Relaxed structures: TaC

In TaC, one Ta atom in 27 was replaced by Ti, Zr or Bi. All runs used one cell of 54 atoms, in which the atoms and the lattice relaxed.

TaC (Fm-3m), relaxed in TM (VASP):
{"group": "Fm-3m", "cell": {"a": 4.452}, "sites": [["C", "4b", 0, 0, 0.5], ["Ta", "4a", 0, 0, 0]]}

TaC (Fm-3m), relaxed in r2SCAN+SOC (our DFT code):
{"group": "Fm-3m", "cell": {"a": 4.461}, "sites": [["C", "4b", 0, 0, 0.5], ["Ta", "4a", 0, 0, 0]]}

Ti substituting for Ta in TaC (Fm-3m), 1 in 27, relaxed in r2SCAN (our DFT code):
{"group": "Fm-3m", "cell": {"a": 13.377}, "sites": [["C", "4b", 0, 0, 0.5], ["C", "24e", 0, 0, 0.1665], ["C", "32f", 0.1674, 0.1674, 0.1674], ["C", "48i", 0, 0.1676, 0.3324], ["Ta", "24e", 0, 0, 0.3356], ["Ta", "32f", 0.1652, 0.1652, 0.3348], ["Ta", "48h", 0, 0.1644, 0.1644], ["Ti", "4a", 0, 0, 0]]}

Ti substituting for Ta in TaC (Fm-3m), 1 in 27, relaxed in PBEsol (our DFT code):
{"group": "Fm-3m", "cell": {"a": 13.306}, "sites": [["C", "4b", 0, 0, 0.5], ["C", "24e", 0, 0, 0.1656], ["C", "32f", 0.167, 0.167, 0.167], ["C", "48i", 0, 0.1671, 0.3329], ["Ta", "24e", 0, 0, 0.3343], ["Ta", "32f", 0.166, 0.166, 0.334], ["Ta", "48h", 0, 0.1655, 0.1655], ["Ti", "4a", 0, 0, 0]]}

Ti substituting for Ta in TaC (Fm-3m), 1 in 27, relaxed in TM (VASP):
{"group": "Fm-3m", "cell": {"a": 13.343}, "sites": [["C", "4b", 0, 0, 0.5], ["C", "24e", 0, 0, 0.1658], ["C", "32f", 0.1672, 0.1672, 0.1672], ["C", "48i", 0, 0.1673, 0.3327], ["Ta", "24e", 0, 0, 0.3348], ["Ta", "32f", 0.1656, 0.1656, 0.3344], ["Ta", "48h", 0, 0.1651, 0.1651], ["Ti", "4a", 0, 0, 0]]}

Ti substituting for Ta in TaC (Fm-3m), 1 in 27, relaxed in r2SCAN+SOC (our DFT code):
{"group": "Fm-3m", "cell": {"a": 13.371}, "sites": [["C", "4b", 0, 0, 0.5], ["C", "24e", 0, 0, 0.1665], ["C", "32f", 0.1674, 0.1674, 0.1674], ["C", "48i", 0, 0.1676, 0.3324], ["Ta", "24e", 0, 0, 0.3356], ["Ta", "32f", 0.1651, 0.1651, 0.3349], ["Ta", "48h", 0, 0.1644, 0.1644], ["Ti", "4a", 0, 0, 0]]}

Ti substituting for Ta in TaC (Fm-3m), 1 in 27, relaxed in HSE06 (our DFT code):
{"group": "Fm-3m", "cell": {"a": 13.336}, "sites": [["C", "4b", 0, 0, 0.5], ["C", "24e", 0, 0, 0.1662], ["C", "32f", 0.1674, 0.1674, 0.1674], ["C", "48i", 0, 0.1676, 0.3324], ["Ta", "24e", 0, 0, 0.3355], ["Ta", "32f", 0.1652, 0.1652, 0.3348], ["Ta", "48h", 0, 0.1644, 0.1644], ["Ti", "4a", 0, 0, 0]]}

Zr substituting for Ta in TaC (Fm-3m), 1 in 27, relaxed in r2SCAN (our DFT code):
{"group": "Fm-3m", "cell": {"a": 13.411}, "sites": [["C", "4b", 0, 0, 0.5], ["C", "24e", 0, 0, 0.1701], ["C", "32f", 0.1667, 0.1667, 0.1667], ["C", "48i", 0, 0.1665, 0.3335], ["Ta", "24e", 0, 0, 0.3346], ["Ta", "32f", 0.1669, 0.1669, 0.3331], ["Ta", "48h", 0, 0.1673, 0.1673], ["Zr", "4a", 0, 0, 0]]}

Zr substituting for Ta in TaC (Fm-3m), 1 in 27, relaxed in PBEsol (our DFT code):
{"group": "Fm-3m", "cell": {"a": 13.342}, "sites": [["C", "4b", 0, 0, 0.5], ["C", "24e", 0, 0, 0.1699], ["C", "32f", 0.1667, 0.1667, 0.1667], ["C", "48i", 0, 0.1666, 0.3334], ["Ta", "24e", 0, 0, 0.3345], ["Ta", "32f", 0.1668, 0.1668, 0.3332], ["Ta", "48h", 0, 0.1671, 0.1671], ["Zr", "4a", 0, 0, 0]]}

Zr substituting for Ta in TaC (Fm-3m), 1 in 27, relaxed in TM (VASP):
{"group": "Fm-3m", "cell": {"a": 13.378}, "sites": [["C", "4b", 0, 0, 0.5], ["C", "24e", 0, 0, 0.1699], ["C", "32f", 0.1667, 0.1667, 0.1667], ["C", "48i", 0, 0.1665, 0.3335], ["Ta", "24e", 0, 0, 0.3345], ["Ta", "32f", 0.1668, 0.1668, 0.3332], ["Ta", "48h", 0, 0.1672, 0.1672], ["Zr", "4a", 0, 0, 0]]}

Zr substituting for Ta in TaC (Fm-3m), 1 in 27, relaxed in r2SCAN+SOC (our DFT code):
{"group": "Fm-3m", "cell": {"a": 13.404}, "sites": [["C", "4b", 0, 0, 0.5], ["C", "24e", 0, 0, 0.17], ["C", "32f", 0.1666, 0.1666, 0.1666], ["C", "48i", 0, 0.1664, 0.3336], ["Ta", "24e", 0, 0, 0.3343], ["Ta", "32f", 0.1671, 0.1671, 0.3329], ["Ta", "48h", 0, 0.1675, 0.1675], ["Zr", "4a", 0, 0, 0]]}

Bi substituting for Ta in TaC (Fm-3m), 1 in 27, relaxed in r2SCAN (our DFT code):
{"group": "Fm-3m", "cell": {"a": 13.46}, "sites": [["Bi", "4a", 0, 0, 0], ["C", "4b", 0, 0, 0.5], ["C", "24e", 0, 0, 0.1734], ["C", "32f", 0.1655, 0.1655, 0.1655], ["C", "48i", 0, 0.165, 0.335], ["Ta", "24e", 0, 0, 0.336], ["Ta", "32f", 0.1685, 0.1685, 0.3315], ["Ta", "48h", 0, 0.1705, 0.1705]]}

Bi substituting for Ta in TaC (Fm-3m), 1 in 27, relaxed in PBEsol (our DFT code):
{"group": "Fm-3m", "cell": {"a": 13.39}, "sites": [["Bi", "4a", 0, 0, 0], ["C", "4b", 0, 0, 0.5], ["C", "24e", 0, 0, 0.1733], ["C", "32f", 0.1659, 0.1659, 0.1659], ["C", "48i", 0, 0.1652, 0.3348], ["Ta", "24e", 0, 0, 0.336], ["Ta", "32f", 0.1678, 0.1678, 0.3322], ["Ta", "48h", 0, 0.1702, 0.1702]]}

Bi substituting for Ta in TaC (Fm-3m), 1 in 27, relaxed in TM (VASP):
{"group": "Fm-3m", "cell": {"a": 13.424}, "sites": [["Bi", "4a", 0, 0, 0], ["C", "4b", 0, 0, 0.5], ["C", "24e", 0, 0, 0.1731], ["C", "32f", 0.1658, 0.1658, 0.1658], ["C", "48i", 0, 0.1652, 0.3348], ["Ta", "24e", 0, 0, 0.336], ["Ta", "32f", 0.168, 0.168, 0.332], ["Ta", "48h", 0, 0.1703, 0.1703]]}

Bi substituting for Ta in TaC (Fm-3m), 1 in 27, relaxed in r2SCAN+SOC (our DFT code):
{"group": "Fm-3m", "cell": {"a": 13.454}, "sites": [["Bi", "4a", 0, 0, 0], ["C", "4b", 0, 0, 0.5], ["C", "24e", 0, 0, 0.1733], ["C", "32f", 0.1655, 0.1655, 0.1655], ["C", "48i", 0, 0.165, 0.335], ["Ta", "24e", 0, 0, 0.3359], ["Ta", "32f", 0.1685, 0.1685, 0.3315], ["Ta", "48h", 0, 0.1706, 0.1706]]}

Bi substituting for Ta in TaC (Fm-3m), 1 in 27, relaxed in HSE06 (our DFT code):
{"group": "Fm-3m", "cell": {"a": 13.418}, "sites": [["Bi", "4a", 0, 0, 0], ["C", "4b", 0, 0, 0.5], ["C", "24e", 0, 0, 0.173], ["C", "32f", 0.1655, 0.1655, 0.1655], ["C", "48i", 0, 0.1651, 0.3349], ["Ta", "24e", 0, 0, 0.3361], ["Ta", "32f", 0.1685, 0.1685, 0.3315], ["Ta", "48h", 0, 0.1704, 0.1704]]}
